Relaxed structures: HfSSe

In HfSSe, every Hf atom was replaced by Ti, Ge or Zr. Each began in the structure of HfSSe, and the atoms and the lattice relaxed within its symmetry.

TiSSe (P3m1), relaxed in PBE+D3(BJ) (VASP):
{"group": "P3m1", "cell": {"a": 3.417, "c": 28.559}, "sites": [["S", "1a", 0, 0, 0.1493], ["S", "1a", 0, 0, 0.3491], ["S", "1a", 0, 0, 0.7485], ["S", "1b", "1/3", "2/3", 0.0553], ["S", "1b", "1/3", "2/3", 0.4476], ["Se", "1a", 0, 0, 0.5423], ["Se", "1a", 0, 0, 0.9509], ["Se", "1b", "1/3", "2/3", 0.2537], ["Se", "1b", "1/3", "2/3", 0.6533], ["Se", "1b", "1/3", "2/3", 0.853], ["Ti", "1c", "2/3", "1/3", 0.0076], ["Ti", "1c", "2/3", "1/3", 0.197], ["Ti", "1c", "2/3", "1/3", 0.3983], ["Ti", "1c", "2/3", "1/3", 0.5978], ["Ti", "1c", "2/3", "1/3", 0.7964]]}

GeSSe (P3m1), relaxed in PBE+D3(BJ) (VASP):
{"group": "P3m1", "cell": {"a": 3.504, "c": 29.344}, "sites": [["Ge", "1c", "2/3", "1/3", 0.0069], ["Ge", "1c", "2/3", "1/3", 0.1976], ["Ge", "1c", "2/3", "1/3", 0.3977], ["Ge", "1c", "2/3", "1/3", 0.5982], ["Ge", "1c", "2/3", "1/3", 0.798], ["S", "1a", 0, 0, 0.1506], ["S", "1a", 0, 0, 0.351], ["S", "1a", 0, 0, 0.7509], ["S", "1b", "1/3", "2/3", 0.0538], ["S", "1b", "1/3", "2/3", 0.4446], ["Se", "1a", 0, 0, 0.5455], ["Se", "1a", 0, 0, 0.9545], ["Se", "1b", "1/3", "2/3", 0.2498], ["Se", "1b", "1/3", "2/3", 0.6508], ["Se", "1b", "1/3", "2/3", 0.8502]]}

ZrSSe (P3m1), relaxed in PBE+D3(BJ) (VASP):
{"group": "P3m1", "cell": {"a": 3.684, "c": 29.418}, "sites": [["S", "1a", 0, 0, 0.1493], ["S", "1a", 0, 0, 0.3495], ["S", "1a", 0, 0, 0.7494], ["S", "1b", "1/3", "2/3", 0.0539], ["S", "1b", "1/3", "2/3", 0.4473], ["Se", "1a", 0, 0, 0.5432], ["Se", "1a", 0, 0, 0.95], ["Se", "1b", "1/3", "2/3", 0.2532], ["Se", "1b", "1/3", "2/3", 0.6535], ["Se", "1b", "1/3", "2/3", 0.8534], ["Zr", "1c", "2/3", "1/3", 0.0061], ["Zr", "1c", "2/3", "1/3", 0.1971], ["Zr", "1c", "2/3", "1/3", 0.3983], ["Zr", "1c", "2/3", "1/3", 0.5984], ["Zr", "1c", "2/3", "1/3", 0.7973]]}
